Relaxed structures: Mn3PtN

Hydrostatic pressure was applied to Mn3PtN. The atoms and the lattice relaxed at each pressure.

Mn3PtN (R-3m), at 4 GPa, spin-polarized, relaxed in PBEsol (VASP):
{"group": "R-3m", "cell": {"a": 5.299, "c": 6.541}, "sites": [["Mn", "9e", 0, 0.5, 0], ["N", "3b", 0, 0, 0.5], ["Pt", "3a", 0, 0, 0]]}

Mn3PtN (R-3m), at 8 GPa, spin-polarized, relaxed in PBEsol (VASP):
{"group": "R-3m", "cell": {"a": 5.26, "c": 6.505}, "sites": [["Mn", "9e", 0, 0.5, 0], ["N", "3b", 0, 0, 0.5], ["Pt", "3a", 0, 0, 0]]}

Mn3PtN (R-3m), at 16 GPa, spin-polarized, relaxed in PBEsol (VASP):
{"group": "R-3m", "cell": {"a": 5.208, "c": 6.435}, "sites": [["Mn", "9e", 0, 0.5, 0], ["N", "3b", 0, 0, 0.5], ["Pt", "3a", 0, 0, 0]]}
